Relaxed structures: LaBS3

In LaBS3, every La atom was replaced by Sc, Y or Lu. Each began in the structure of LaBS3, and the atoms and the lattice relaxed within its symmetry.

LaBS3 (C2/m), relaxed in LDA (VASP):
{"group": "C2/m", "cell": {"a": 9.91, "b": 8.196, "c": 4.498, "beta": 90.96}, "sites": [["B", "4g", 0, 0.3393, 0], ["La", "4i", 0.1949, 0, 0.7328], ["S", "4i", 0.1019, 0.5, 0.7855], ["S", "8j", 0.1187, 0.2084, 0.2282]]}

LaBS3 (C2/m), relaxed in r2SCAN+D3(BJ)-ATM+SOC (our DFT code):
{"group": "C2/m", "cell": {"a": 10.25, "b": 8.286, "c": 4.558, "beta": 91.68}, "sites": [["B", "4g", 0, 0.3395, 0], ["La", "4i", 0.1993, 0, 0.7368], ["S", "4i", 0.0986, 0.5, 0.7881], ["S", "8j", 0.1185, 0.2099, 0.2258]]}

LaBS3 (C2/m), relaxed in optB88-vdW (CP2K):
{"group": "C2/m", "cell": {"a": 10.331, "b": 8.322, "c": 4.581, "beta": 91.84}, "sites": [["B", "4g", 0, 0.3393, 0], ["La", "4i", 0.1995, 0, 0.7387], ["S", "4i", 0.098, 0.5, 0.7865], ["S", "8j", 0.1193, 0.2098, 0.2257]]}

ScBS3 (C2/m), relaxed in PBEsol (our DFT code):
{"group": "C2/m", "cell": {"a": 10.598, "b": 7.746, "c": 3.888, "beta": 92.28}, "sites": [["B", "4g", 0, 0.323, 0], ["S", "4i", 0.0947, 0.5, 0.7638], ["S", "8j", 0.1333, 0.2032, 0.2353], ["Sc", "4i", 0.2285, 0, 0.7502]]}

ScBS3 (C2/m), relaxed in LDA (VASP):
{"group": "C2/m", "cell": {"a": 10.534, "b": 7.7, "c": 3.836, "beta": 92.03}, "sites": [["B", "4g", 0, 0.3223, 0], ["S", "4i", 0.0949, 0.5, 0.7622], ["S", "8j", 0.1332, 0.2028, 0.2364], ["Sc", "4i", 0.2283, 0, 0.7477]]}

ScBS3 (C2/m), relaxed in r2SCAN+D3(BJ)-ATM+SOC (our DFT code):
{"group": "C2/m", "cell": {"a": 10.64, "b": 7.8, "c": 3.942, "beta": 92.41}, "sites": [["B", "4g", 0, 0.3241, 0], ["S", "4i", 0.0948, 0.5, 0.7676], ["S", "8j", 0.1318, 0.2032, 0.233], ["Sc", "4i", 0.2285, 0, 0.7533]]}

ScBS3 (C2/m), relaxed in optB88-vdW (CP2K):
{"group": "C2/m", "cell": {"a": 10.687, "b": 7.819, "c": 3.964, "beta": 92.49}, "sites": [["B", "4g", 0, 0.3235, 0], ["S", "4i", 0.095, 0.5, 0.7667], ["S", "8j", 0.1326, 0.2031, 0.2343], ["Sc", "4i", 0.2281, 0, 0.7572]]}

YBS3 (C2/m), relaxed in PBEsol (our DFT code):
{"group": "C2/m", "cell": {"a": 10.64, "b": 8.012, "c": 4.117, "beta": 92.25}, "sites": [["B", "4g", 0, 0.3309, 0], ["S", "4i", 0.0938, 0.5, 0.771], ["S", "8j", 0.1271, 0.207, 0.2296], ["Y", "4i", 0.2196, 0, 0.7394]]}

YBS3 (C2/m), relaxed in LDA (VASP):
{"group": "C2/m", "cell": {"a": 10.572, "b": 7.968, "c": 4.065, "beta": 91.99}, "sites": [["B", "4g", 0, 0.3305, 0], ["S", "4i", 0.0941, 0.5, 0.7692], ["S", "8j", 0.1269, 0.2069, 0.2309], ["Y", "4i", 0.2194, 0, 0.7377]]}

YBS3 (C2/m), relaxed in r2SCAN+D3(BJ)-ATM+SOC (our DFT code):
{"group": "C2/m", "cell": {"a": 10.692, "b": 8.068, "c": 4.166, "beta": 92.37}, "sites": [["B", "4g", 0, 0.3316, 0], ["S", "4i", 0.0939, 0.5, 0.7748], ["S", "8j", 0.1258, 0.207, 0.2278], ["Y", "4i", 0.2193, 0, 0.7407]]}

YBS3 (C2/m), relaxed in optB88-vdW (CP2K):
{"group": "C2/m", "cell": {"a": 10.713, "b": 8.082, "c": 4.188, "beta": 92.46}, "sites": [["B", "4g", 0, 0.3312, 0], ["S", "4i", 0.0943, 0.5, 0.7736], ["S", "8j", 0.1268, 0.2071, 0.2296], ["Y", "4i", 0.2183, 0, 0.7455]]}

LuBS3 (C2/m), relaxed in PBEsol (our DFT code):
{"group": "C2/m", "cell": {"a": 10.653, "b": 7.929, "c": 4.009, "beta": 92.2}, "sites": [["B", "4g", 0, 0.328, 0], ["Lu", "4i", 0.2229, 0, 0.7427], ["S", "4i", 0.0942, 0.5, 0.768], ["S", "8j", 0.1293, 0.2056, 0.2319]]}

LuBS3 (C2/m), relaxed in LDA (VASP):
{"group": "C2/m", "cell": {"a": 10.589, "b": 7.881, "c": 3.957, "beta": 91.94}, "sites": [["B", "4g", 0, 0.3274, 0], ["Lu", "4i", 0.2229, 0, 0.7409], ["S", "4i", 0.0944, 0.5, 0.7662], ["S", "8j", 0.1292, 0.2053, 0.2331]]}

LuBS3 (C2/m), relaxed in r2SCAN+D3(BJ)-ATM+SOC (our DFT code):
{"group": "C2/m", "cell": {"a": 10.702, "b": 7.977, "c": 4.048, "beta": 92.3}, "sites": [["B", "4g", 0, 0.3285, 0], ["Lu", "4i", 0.223, 0, 0.7438], ["S", "4i", 0.0943, 0.5, 0.7716], ["S", "8j", 0.1282, 0.2053, 0.23]]}

LuBS3 (C2/m), relaxed in optB88-vdW (CP2K):
{"group": "C2/m", "cell": {"a": 10.723, "b": 8.006, "c": 4.075, "beta": 92.36}, "sites": [["B", "4g", 0, 0.3286, 0], ["Lu", "4i", 0.2211, 0, 0.7479], ["S", "4i", 0.0949, 0.5, 0.7708], ["S", "8j", 0.1287, 0.2055, 0.2316]]}

LuBS3 (C2/m), held on the lattice of LaBS3, relaxed in r2SCAN (our DFT code):
{"group": "C2/m", "cell": {"a": 10.353, "b": 8.309, "c": 4.575, "beta": 91.94}, "sites": [["B", "4g", 0, 0.3335, 0], ["Lu", "4i", 0.2239, 0, 0.7921], ["S", "4i", 0.0947, 0.5, 0.7816], ["S", "8j", 0.1268, 0.2107, 0.2168]]}

LuBS3 (C2/m), held on the lattice of LaBS3, relaxed in PBEsol (our DFT code):
{"group": "C2/m", "cell": {"a": 10.07, "b": 8.235, "c": 4.524, "beta": 91.32}, "sites": [["B", "4g", 0, 0.3327, 0], ["Lu", "4i", 0.2205, 0, 0.7741], ["S", "4i", 0.0982, 0.5, 0.7812], ["S", "8j", 0.1279, 0.2078, 0.2187]]}

LuBS3 (C2/m), held on the lattice of LaBS3, relaxed in LDA (VASP):
{"group": "C2/m", "cell": {"a": 9.913, "b": 8.197, "c": 4.497, "beta": 90.97}, "sites": [["B", "4g", 0, 0.3325, 0], ["Lu", "4i", 0.2189, 0, 0.7671], ["S", "4i", 0.0999, 0.5, 0.7816], ["S", "8j", 0.1279, 0.2068, 0.2191]]}

LuBS3 (C2/m), held on the lattice of LaBS3, relaxed in r2SCAN+D3(BJ)-ATM+SOC (our DFT code):
{"group": "C2/m", "cell": {"a": 10.249, "b": 8.286, "c": 4.558, "beta": 91.68}, "sites": [["B", "4g", 0, 0.3333, 0], ["Lu", "4i", 0.2226, 0, 0.7865], ["S", "4i", 0.0961, 0.5, 0.7815], ["S", "8j", 0.1267, 0.2097, 0.218]]}

LuBS3 (C2/m), held on the lattice of LaBS3, relaxed in optB88-vdW (CP2K):
{"group": "C2/m", "cell": {"a": 10.331, "b": 8.322, "c": 4.581, "beta": 91.84}, "sites": [["B", "4g", 0, 0.3346, 0], ["Lu", "4i", 0.2161, 0, 0.8115], ["S", "4i", 0.0957, 0.5, 0.7795], ["S", "8j", 0.1264, 0.2118, 0.2232]]}
